Eu2Mn15Ga2C3 (R-3m)

The starting structure is that of Sm2Fe15Ga2C3 (R-3m), with Sm replaced by Eu, and Fe replaced by Mn.

Method
VASP relaxed the atoms and the lattice in PBE+U, with PBE PAW potentials (C, Mn_pv, Ga_d, Eu), a 520 eV cutoff, Gaussian smearing of 0.1 eV, U = 6 eV on Eu f and 4×4×4 k-points along the computed cell's own vectors. The spins are collinear and spin–orbit coupling is left out, so no moment has an orbital part. An atom's moment is the part within a sphere round it, so the atoms' moments needn't add up to the cell's. In a test, such moments on V to Ni lay typically 0.2 to 0.4 μB from measured ordered moments. In a test, a search of spin orders like the one below ended with antiparallel spins for three in four known antiferromagnets, and with parallel ones for seven in eight ferromagnets.

Computing times, on virtual CPUs of a shared server
Method | k-points | Work | Runs | Total CPU time
PBE+U (VASP) | 4×4×4 | 1 cell of 22 atoms, relaxed | 8 | 74 h
A total includes any relaxation, mostly from another method's geometry, and further runs for band edges, spin states, other properties or references, whose cells and meshes can differ.

The PBE+U formation energy is against the pure elements, each relaxed by the same method, and has no fitted corrections. In a test on known compounds, such values lay typically 0.05 eV per atom from measured enthalpies, and over 0.18 in one case of ten. It doesn't show whether the crystal is stable against other compounds.

Results
Net spin moment of the 22-atom cell: PBE+U gives 6.05 μB
Formation energy: PBE+U gives 0.016 eV/atom
Volume: PBE+U gives 12.76 Å³ per atom

In PBE+U the state given has antiparallel spins that don't cancel, and no gap or one of under 0.1 eV. Its spins started with sizes of 4 μB on some of the Mn and 7 μB on Eu. The crystal was first relaxed from a start with the spin of Eu opposed to those of the 3d metals, and one other pattern of signs was then tried at that geometry. That lay 17 meV per atom of Eu or Mn below the first state, so it was relaxed in its turn and is the one given. The first had antiparallel spins that cancel. An order that wasn't tried may lie lower. The relaxation kept the symmetry of the atoms and their starting spins. Any distortions of under 0.02 Å were then averaged out.

Structure
The crystal is trigonal (R-3m). Its 22-atom cell in extended XYZ format, in Å:
22
Lattice="4.3771 2.5271 4.2295 -4.3771 2.5271 4.2295 0 -5.0542 4.2295" pbc="T T T"
C 2.189 -1.264 4.229
C 0 2.527 4.229
C -2.189 -1.264 4.229
Mn -2.189 1.264 2.115
Mn 0 -2.527 2.115
Mn 2.189 1.264 2.115
Mn 1.242 -2.904 4.229
Mn 1.894 2.527 4.229
Mn -3.135 0.376 4.229
Mn -1.894 2.527 4.229
Mn -1.242 -2.904 4.229
Mn 3.135 0.376 4.229
Mn -2.309 1.333 6.538
Mn 0 -2.666 6.538
Mn 2.309 1.333 6.538
Mn 2.309 -1.333 6.15
Mn 0 2.666 6.15
Mn -2.309 -1.333 6.15
Ga 0 0 11.417
Ga 0 0 1.271
Eu 0 0 8.168
Eu 0 0 4.52

Spin moments in μB, in the same order of atoms:
PBE+U: 0.10 0.10 0.10 2.37 2.37 2.37 −0.42 −0.42 −0.42 −0.42 −0.42 −0.42 −2.17 −2.17 −2.17 −2.17 −2.17 −2.17 0.02 0.02 6.62 6.62